Relaxed structures: BaN3Cl

In BaN3Cl, one N atom in 18 (3-fold site) was replaced by C or P. All runs used one cell of 30 atoms, in which the atoms and the lattice relaxed.

BaN3Cl (started in P21/m), relaxed in r2SCAN:
{"group": "P-1", "cell": {"a": 4.519, "b": 5.601, "c": 7.841, "alpha": 78.47, "beta": 90.0, "gamma": 89.99}, "sites": [["Ba", "2i", 0.25, 0.8159, 0.2627], ["Cl", "2i", 0.25, 0.2625, 0.4467], ["N", "2i", 0.2499, 0.4495, 0.8566], ["N", "2i", 0.25, 0.6542, 0.8669], ["N", "2i", 0.25, 0.8609, 0.8793]]}

BaN3Cl (P21/m), relaxed in r2SCAN+D3(BJ)-ATM:
{"group": "P2_1/m", "cell": {"a": 5.587, "b": 4.501, "c": 7.792, "beta": 101.72}, "sites": [["Ba", "2e", 0.1826, 0.75, 0.2624], ["Cl", "2e", 0.2634, 0.25, 0.554], ["N", "2e", 0.1397, 0.75, 0.8784], ["N", "2e", 0.3473, 0.75, 0.8673], ["N", "2e", 0.4472, 0.25, 0.1417]]}

C substituting for N (3-fold site) in BaN3Cl (P21/m), 1 in 18, spin-polarized, relaxed in HSE06:
30
Lattice="5.6212 -4.5501 -0.0128 -4.0179 -0.0022 -7.7614 5.6227 9.102 -0.0098" pbc="T T T"
N 6.219 5.705 -6.854
N 0.598 1.111 -6.843
N 0.621 5.702 -6.824
N -0.568 1.12 -6.707
N 5.073 1.147 -6.726
N 5.053 5.698 -6.718
N -1.719 1.126 -6.587
N 3.92 1.143 -6.63
N 3.902 5.693 -6.596
Ba 2.22 -1.138 -5.729
Ba 2.212 3.412 -5.731
Ba 2.212 7.966 -5.678
Cl -0.57 -1.148 -4.253
Cl 5.04 -1.129 -4.293
Cl 5.045 3.411 -4.3
Cl 2.204 1.149 -3.524
Cl 2.199 5.682 -3.495
Cl 7.809 5.679 -3.52
Ba 5.03 -3.399 -2.069
Ba 5.042 1.151 -2.063
Ba 5.004 5.658 -2.052
C 3.311 -1.128 -1.207
N 3.346 3.404 -1.157
N 8.93 3.415 -1.174
N 2.117 -1.14 -1.072
N 7.78 3.418 -1.062
N 2.193 3.406 -1.048
N 6.528 7.951 -0.984
N 6.648 -1.141 -0.937
N 6.612 3.42 -0.935

C substituting for N (3-fold site) in BaN3Cl (P21/m), 1 in 18, spin-polarized, relaxed in PBEsol (doubtful: it relaxed to a cell whose proportions differ from the given one's by over 8%):
30
Lattice="5.5637 -4.4683 -0.0364 -3.9485 -0.0077 -7.5457 5.5728 8.9478 -0.0275" pbc="T T T"
N 0.626 1.085 -6.66
N 6.187 5.621 -6.696
N 5.034 1.126 -6.58
N 0.652 5.599 -6.641
N 5.007 5.606 -6.571
N -0.553 1.096 -6.539
N 3.867 1.121 -6.493
N 3.843 5.594 -6.454
N -1.718 1.105 -6.426
Ba 2.209 -1.119 -5.595
Ba 2.201 3.349 -5.596
Ba 2.2 7.83 -5.552
Cl -0.551 -1.13 -4.16
Cl 5.004 -1.111 -4.223
Cl 5.004 3.358 -4.228
Cl 2.204 1.126 -3.416
Cl 2.2 5.586 -3.398
Cl 7.752 5.583 -3.435
Ba 4.998 -3.341 -2.027
Ba 5.015 1.131 -2.024
Ba 4.976 5.564 -2.01
C 3.332 -1.104 -1.2
N 8.895 3.361 -1.158
N 3.36 3.347 -1.116
N 7.73 3.364 -1.057
N 2.121 -1.125 -1.042
N 6.576 -1.118 -0.952
N 2.193 3.348 -1.021
N 6.482 7.807 -0.954
N 6.548 3.365 -0.947

C substituting for N (3-fold site) in BaN3Cl (P21/m), 1 in 18, spin-polarized, relaxed in r2SCAN:
30
Lattice="5.6153 -4.5438 -0.0244 -3.9989 -0.004 -7.6558 5.6186 9.0918 -0.0192" pbc="T T T"
N 6.225 5.694 -6.768
N 0.609 1.115 -6.742
N 5.068 1.144 -6.675
N 0.631 5.693 -6.735
N 5.048 5.686 -6.658
N -0.567 1.124 -6.635
N 3.905 1.14 -6.604
N 3.887 5.68 -6.561
N -1.728 1.13 -6.54
Ba 2.22 -1.136 -5.673
Ba 2.211 3.406 -5.675
Ba 2.211 7.956 -5.63
Cl 5.036 -1.125 -4.27
Cl 5.038 3.407 -4.275
Cl -0.568 -1.147 -4.219
Cl 2.214 1.148 -3.46
Cl 7.813 5.671 -3.469
Cl 2.211 5.677 -3.439
Ba 5.034 -3.393 -2.043
Ba 5.051 1.15 -2.035
Ba 5.009 5.651 -2.027
C 3.337 -1.125 -1.159
N 3.371 3.398 -1.099
N 8.953 3.414 -1.134
N 2.132 -1.141 -1.038
N 6.646 -1.138 -0.952
N 2.207 3.401 -1.02
N 7.792 3.417 -1.049
N 6.535 7.937 -0.977
N 6.613 3.419 -0.95

C substituting for N (3-fold site) in BaN3Cl (P21/m), 1 in 18, spin-polarized, relaxed in r2SCAN+D3(BJ)-ATM:
30
Lattice="5.601 -4.5277 -0.0365 -3.9718 -0.0038 -7.5916 5.6041 9.0593 -0.0315" pbc="T T T"
N 0.618 1.111 -6.692
N 0.64 5.673 -6.683
N 6.218 5.675 -6.73
N -0.559 1.121 -6.589
N 3.899 1.136 -6.574
N 5.062 1.14 -6.641
N 5.042 5.665 -6.625
N -1.72 1.128 -6.498
N 3.881 5.659 -6.532
Ba 2.218 -1.132 -5.639
Ba 2.209 3.393 -5.641
Ba 2.21 7.928 -5.599
Cl 5.029 -1.121 -4.256
Cl 5.03 3.394 -4.261
Cl -0.56 -1.143 -4.193
Cl 7.803 5.651 -3.456
Cl 2.219 1.144 -3.434
Cl 2.216 5.657 -3.415
Ba 5.034 -3.382 -2.037
Ba 5.051 1.146 -2.029
Ba 5.008 5.63 -2.021
C 3.342 -1.121 -1.149
N 3.375 3.387 -1.088
N 7.781 3.404 -1.055
N 8.942 3.402 -1.135
N 2.138 -1.137 -1.029
N 6.636 -1.134 -0.965
N 2.211 3.39 -1.015
N 6.603 3.405 -0.962
N 6.527 7.909 -0.981

P substituting for N (3-fold site) in BaN3Cl (P21/m), 1 in 18, relaxed in HSE06:
30
Lattice="5.6201 -4.6173 0.0661 -4.1353 -0.0146 -7.8871 5.6504 9.272 0.0762" pbc="T T T"
N 0.578 5.794 -6.925
N 0.566 1.307 -6.828
N 6.232 5.602 -6.827
N 5.031 1.177 -6.735
N -0.598 1.339 -6.681
N 5.069 5.586 -6.676
N 3.876 1.175 -6.63
N -1.75 1.337 -6.568
N 3.917 5.602 -6.558
Ba 2.278 8.089 -5.772
Ba 2.179 -1.115 -5.734
Ba 2.183 3.473 -5.739
Cl -0.621 -1.207 -4.376
Cl 5.045 3.46 -4.28
Cl 4.995 -1.085 -4.185
Cl 2.17 5.804 -3.553
Cl 2.156 1.162 -3.509
Cl 7.773 5.793 -3.469
Ba 4.94 -3.549 -2.16
Ba 5.02 1.305 -2.064
Ba 4.929 5.734 -2.072
N 3.264 3.5 -1.187
N 8.886 3.466 -1.164
N 2.111 3.504 -1.055
N 7.736 3.488 -1.038
N 6.349 8.049 -1.041
N 1.845 -1.184 -0.935
N 6.569 3.507 -0.895
N 6.569 -1.108 -0.841
P 3.383 -1.133 -0.6

P substituting for N (3-fold site) in BaN3Cl (P21/m), 1 in 18, relaxed in PBEsol (doubtful: it relaxed to a cell whose proportions differ from the given one's by over 8%):
30
Lattice="5.5686 -4.5427 0.038 -4.0557 -0.0082 -7.6408 5.5898 9.1115 0.0414" pbc="T T T"
N 6.213 5.552 -6.662
N 0.607 5.686 -6.714
N 4.994 1.147 -6.571
N 0.603 1.27 -6.646
N 3.825 1.149 -6.48
N -0.574 1.303 -6.503
N 5.036 5.523 -6.518
N -1.739 1.291 -6.397
N 3.871 5.537 -6.407
Ba 2.168 -1.107 -5.592
Ba 2.177 3.417 -5.587
Ba 2.262 7.952 -5.645
Cl -0.594 -1.19 -4.267
Cl 5.014 3.409 -4.213
Cl 4.966 -1.074 -4.11
Cl 2.171 1.137 -3.404
Cl 2.17 5.712 -3.445
Cl 7.723 5.69 -3.391
Ba 4.939 -3.501 -2.102
Ba 5.003 1.283 -2.027
Ba 4.91 5.648 -2.023
N 3.259 3.435 -1.159
N 8.844 3.408 -1.151
N 2.092 3.433 -1.046
N 7.681 3.433 -1.03
N 6.272 7.91 -1.006
N 1.854 -1.163 -0.897
N 6.481 -1.11 -0.883
N 6.501 3.455 -0.896
P 3.401 -1.115 -0.608

P substituting for N (3-fold site) in BaN3Cl (P21/m), 1 in 18, relaxed in r2SCAN:
30
Lattice="5.6226 -4.6162 0.0404 -4.0985 -0.0094 -7.7533 5.6457 9.2611 0.0449" pbc="T T T"
N 6.256 5.631 -6.75
N 0.596 5.782 -6.812
N 5.041 1.168 -6.68
N 0.593 1.299 -6.737
N 3.876 1.17 -6.606
N -0.58 1.33 -6.603
N 5.084 5.606 -6.616
N -1.741 1.322 -6.504
N 3.923 5.619 -6.514
Ba 2.192 -1.123 -5.677
Ba 2.198 3.475 -5.676
Ba 2.279 8.081 -5.72
Cl -0.602 -1.208 -4.321
Cl 5.057 3.459 -4.267
Cl 5.013 -1.086 -4.175
Cl 2.19 1.164 -3.458
Cl 2.195 5.801 -3.491
Cl 7.797 5.781 -3.437
Ba 4.985 -3.554 -2.129
Ba 5.055 1.305 -2.047
Ba 4.954 5.735 -2.044
N 3.289 3.489 -1.144
N 8.915 3.466 -1.137
N 2.125 3.486 -1.045
N 7.756 3.491 -1.031
N 6.337 8.037 -1.009
N 1.857 -1.183 -0.914
N 6.573 -1.131 -0.891
N 6.579 3.513 -0.908
P 3.4 -1.131 -0.636

P substituting for N (3-fold site) in BaN3Cl (P21/m), 1 in 18, relaxed in r2SCAN+D3(BJ)-ATM:
30
Lattice="5.6092 -4.5984 0.0277 -4.0708 -0.0085 -7.6863 5.6307 9.2234 0.0312" pbc="T T T"
N 0.604 5.757 -6.76
N 0.601 1.293 -6.688
N 6.252 5.615 -6.712
N 3.87 1.164 -6.576
N 5.035 1.162 -6.646
N -0.571 1.323 -6.557
N 5.08 5.589 -6.581
N -1.732 1.312 -6.462
N 3.919 5.603 -6.483
Ba 2.276 8.047 -5.686
Ba 2.19 -1.122 -5.642
Ba 2.198 3.463 -5.639
Cl -0.593 -1.203 -4.29
Cl 5.052 3.444 -4.254
Cl 5.008 -1.081 -4.162
Cl 2.199 5.778 -3.464
Cl 2.197 1.159 -3.432
Cl 7.788 5.756 -3.423
Ba 4.989 -3.538 -2.12
Ba 5.056 1.298 -2.039
Ba 4.956 5.711 -2.037
N 3.29 3.473 -1.135
N 8.905 3.452 -1.137
N 2.126 3.469 -1.042
N 7.747 3.478 -1.034
N 6.326 8.005 -1.007
N 1.863 -1.178 -0.908
N 6.56 -1.132 -0.906
N 6.57 3.501 -0.915
P 3.406 -1.127 -0.643
